Cr4MnIn (P63mc)

The starting structure is that of MnCu4In (Cmc21), with Cu replaced by Cr.

VASP relaxed the atoms and the lattice in PBE, with PBE PAW potentials (Cr_pv, Mn_pv, In_d), a 520 eV cutoff, Gaussian smearing of 0.1 eV and 6×6×4 k-points along the computed cell's own vectors. The spins are collinear and spin–orbit coupling is left out, so no moment has an orbital part. An atom's moment is the part within a sphere round it, so the atoms' moments needn't add up to the cell's. In a test, such moments on V to Ni lay typically 0.2 to 0.4 μB from measured ordered moments. In a test, a search of spin orders like the one below ended with antiparallel spins for three in four known antiferromagnets, and with parallel ones for seven in eight ferromagnets.

Computing times, on virtual CPUs of a shared Intel Xeon server
Method | k-points | Work | Runs | Total CPU time
PBE (VASP) | 6×6×4 | 1 cell of 12 atoms, relaxed | 5 | 4.6 h
A total includes any relaxation, mostly from another method's geometry, and further runs for band edges, spin states, other properties or references, whose cells and meshes can differ.

The PBE formation energy is against the pure elements, each relaxed by the same method, and has no fitted corrections. In a test on known compounds, such values lay typically 0.05 eV per atom from measured enthalpies, and over 0.18 in one case of ten.

Property | Method and value
Net spin moment of the 12-atom cell | PBE gives 2.72 μB
Formation energy | PBE gives 0.310 eV/atom
Volume | PBE gives 13.36 Å³ per atom

In PBE the state given has antiparallel spins that don't cancel, and no gap or one of under 0.1 eV. Its spins started with sizes of 3 μB on Cr and 4 μB on Mn. The crystal was first relaxed from a start with parallel spins, and two other patterns of signs were then tried at that geometry. The first state is the one given. The nearest other had antiparallel spins that cancel, and lay 4 meV per atom of Cr or Mn above it. So small a difference leaves the true order open. The relaxation kept the symmetry of the atoms and their starting spins. Any distortions of under 0.02 Å were then averaged out. The crystal started in the space group Cmc21 and ended in P63mc.

As the formation energy is positive, the crystal is unstable against its elements in this method.

The crystal is hexagonal (P63mc). Its 12-atom cell in extended XYZ format, in Å:
12
Lattice="2.4196 -4.1908 0 2.4196 4.1908 0 0 0 7.9073" pbc="T T T"
Cr 2.42 -2.768 5.933
Cr 3.607 -0.711 5.933
Cr 1.232 -0.711 5.933
Cr 2.42 2.768 1.98
Cr 1.232 0.711 1.98
Cr 3.607 0.711 1.98
Cr 0 0 3.942
Cr 0 0 7.896
Mn 2.42 1.397 4.486
Mn 2.42 -1.397 0.532
In 2.42 1.397 7.409
In 2.42 -1.397 3.456

Spin moments in μB, in the same order of atoms:
PBE: −0.38 −0.38 −0.38 −0.38 −0.38 −0.38 0.10 0.10 2.51 2.51 −0.02 −0.02